Relaxed structures: Ge3Cl8

A uniaxial stress strained Ge3Cl8 along [010]. Positive strain is tensile. The atoms and the rest of the lattice relaxed, so that the only stress is the imposed one.

Ge3Cl8 (P21/c), -1.6% uniaxial strain along [010], relaxed in rev-vdW-DF2 (Quantum ESPRESSO):
{"group": "P2_1/c", "cell": {"a": 6.919, "b": 6.18, "c": 13.289, "beta": 111.13}, "sites": [["Cl", "4e", 0.106, 0.557, 0.6969], ["Cl", "4e", 0.1656, 0.6923, 0.9849], ["Cl", "4e", 0.2944, 0.1917, 0.012], ["Cl", "4e", 0.3656, 0.0607, 0.7639], ["Ge", "2a", 0, 0, 0], ["Ge", "4e", 0.427, 0.0666, 0.3377]]}

Ge3Cl8 (P21/c), -0.8% uniaxial strain along [010], relaxed in rev-vdW-DF2 (Quantum ESPRESSO):
{"group": "P2_1/c", "cell": {"a": 6.909, "b": 6.23, "c": 13.26, "beta": 111.14}, "sites": [["Cl", "4e", 0.1062, 0.5559, 0.6972], ["Cl", "4e", 0.1666, 0.6941, 0.9852], ["Cl", "4e", 0.2938, 0.1915, 0.012], ["Cl", "4e", 0.3658, 0.062, 0.764], ["Ge", "2a", 0, 0, 0], ["Ge", "4e", 0.428, 0.0677, 0.3378]]}

Ge3Cl8 (P21/c), +0.8% uniaxial strain along [010], relaxed in rev-vdW-DF2 (Quantum ESPRESSO):
{"group": "P2_1/c", "cell": {"a": 6.889, "b": 6.331, "c": 13.201, "beta": 111.16}, "sites": [["Cl", "4e", 0.106, 0.553, 0.6978], ["Cl", "4e", 0.1687, 0.6978, 0.9861], ["Cl", "4e", 0.2925, 0.1908, 0.012], ["Cl", "4e", 0.3663, 0.0645, 0.764], ["Ge", "2a", 0, 0, 0], ["Ge", "4e", 0.4301, 0.0696, 0.3383]]}

Ge3Cl8 (P21/c), +1.6% uniaxial strain along [010], relaxed in rev-vdW-DF2 (Quantum ESPRESSO):
{"group": "P2_1/c", "cell": {"a": 6.892, "b": 6.381, "c": 13.158, "beta": 111.03}, "sites": [["Cl", "4e", 0.1058, 0.5485, 0.6985], ["Cl", "4e", 0.1706, 0.7, 0.9874], ["Cl", "4e", 0.2903, 0.1912, 0.0112], ["Cl", "4e", 0.367, 0.063, 0.764], ["Ge", "2a", 0, 0, 0], ["Ge", "4e", 0.4293, 0.075, 0.3383]]}

Ge3Cl8 (P21/c), +1.6% uniaxial strain along [010], other dimensions held, relaxed in rev-vdW-DF2 (Quantum ESPRESSO):
{"group": "P2_1/c", "cell": {"a": 6.9, "b": 6.381, "c": 13.239, "beta": 111.16}, "sites": [["Cl", "4e", 0.1057, 0.5482, 0.6979], ["Cl", "4e", 0.1704, 0.6999, 0.9878], ["Cl", "4e", 0.2904, 0.1909, 0.0114], ["Cl", "4e", 0.3669, 0.0629, 0.7635], ["Ge", "2a", 0, 0, 0], ["Ge", "4e", 0.4286, 0.0749, 0.3375]]}
